Triclinic Cs2CrGe3O9 from first principles

The starting structure is that of Rb2TiSi3O9 (P63/m), with Ti replaced by Cr, Rb replaced by Cs, and Si replaced by Ge.

VASP relaxed the atoms and the lattice in PBE+U, with PBE PAW potentials (O, Cr_pv, Ge_d, Cs_sv), a 520 eV cutoff, Gaussian smearing of 0.05 eV, U = 3.7 eV on Cr d and 4×4×2 k-points along the computed cell's own vectors. r2SCAN was run once at that geometry, with no U, from the same starting spins. Its potential for Cr has the 3p shell in the core. The spins are collinear and spin–orbit coupling is left out, so no moment has an orbital part. An atom's moment is the part within a sphere round it, so the atoms' moments needn't add up to the cell's. In a test, such moments on V to Ni lay typically 0.2 to 0.4 μB from measured ordered moments. In a test, a search of spin orders like the one below ended with antiparallel spins for three in four known antiferromagnets, and with parallel ones for seven in eight ferromagnets.

Computing times, on virtual CPUs of a shared Intel Xeon server
Method | k-points | Work | Runs | Total CPU time
PBE+U (VASP) | 4×4×2 | 1 cell of 30 atoms, relaxed | 21 | 30 h
r2SCAN (VASP) | 4×4×2 | 1 cell of 30 atoms, fixed geometry | 1 | 4.7 h
A total includes any relaxation, mostly from another method's geometry, and further runs for band edges, spin states, other properties or references, whose cells and meshes can differ.

The PBE+U formation energy is against the pure elements, each relaxed by the same method but with no U on Cr. It includes the fitted corrections of Wang et al. (2021) that the Materials Project uses: −0.687 eV for each O and −1.999 eV for each Cr. In a test on known compounds, such values lay typically 0.05 eV per atom from measured enthalpies, and over 0.18 in one case of ten. It doesn't show whether the crystal is stable against other compounds.

Property | Method and value
Net spin moment of the 30-atom cell | PBE+U gives 4.00 μB, r2SCAN gives 4.00 μB
Formation energy | PBE+U gives −2.106 eV/atom
Volume | PBE+U gives 15.85 Å³ per atom

In PBE+U the state given has parallel spins, and a gap at the computed k-points. Its spins started with sizes of 4 μB on Cr. The crystal was first relaxed from a start with parallel spins, and one other pattern of signs was then tried at that geometry. The first state was taken further. The other had antiparallel spins that cancel, and lay 60 meV per atom of Cr above it. An order that wasn't tried may lie lower. While the symmetry was kept, the lowest of these states had partly filled d levels and no gap. So it was relaxed again with no symmetry, which lets the d orbitals fill otherwise. That lowered it by 20 meV per atom, and gave the structure and values here. The orders weren't compared again. Any distortions of under 0.02 Å were then averaged out. The crystal started in the space group P63/m and ended in P-1. That change may belong to this one state at 0 K, and need not be seen in a sample.

The crystal is triclinic, P-1 (No. 2), with a = 7.243 Å, b = 7.245 Å, c = 10.461 Å, α = 89.4°, β = 89.1°, γ = 60.1°. These and the sites are of the conventional cell, and the computed one has 30 atoms.

Element | Site | Position | Spin moment in PBE+U (μB) | Spin moment in r2SCAN (μB)
O | 2i | 0.5260, 0.1999, 0.6167 | 0.00 | 0.01
O | 2i | 0.2902, 0.2297, 0.1123 | −0.01 | 0.01
O | 2i | 0.2641, 0.0432, 0.8917 | −0.02 | −0.01
O | 2i | 0.2604, 0.0269, 0.6005 | −0.04 | −0.04
O | 2i | 0.3040, 0.2450, 0.4022 | −0.04 | −0.03
O | 2i | 0.4613, 0.7934, 0.0942 | −0.05 | −0.06
O | 2i | 0.0706, 0.9318, 0.2468 | 0.00 | 0.00
O | 2i | 0.4313, 0.4975, 0.2464 | 0.00 | 0.00
O | 2i | 0.0034, 0.4291, 0.7431 | 0.00 | 0.00
Cr | 1f | 1/2, 0, 1/2 | 2.12 | 2.06
Cr | 1d | 1/2, 0, 0 | 2.12 | 2.06
Ge | 2i | 0.3567, 0.7788, 0.2449 | 0.01 | 0.01
Ge | 2i | 0.2777, 0.3649, 0.2515 | 0.01 | 0.01
Ge | 2i | 0.1358, 0.1433, 0.7464 | 0.01 | 0.01
Cs | 2i | 0.1694, 0.6647, 0.5582 | 0.00 | 0.00
Cs | 2i | 0.8359, 0.3318, 0.0582 | 0.00 | 0.00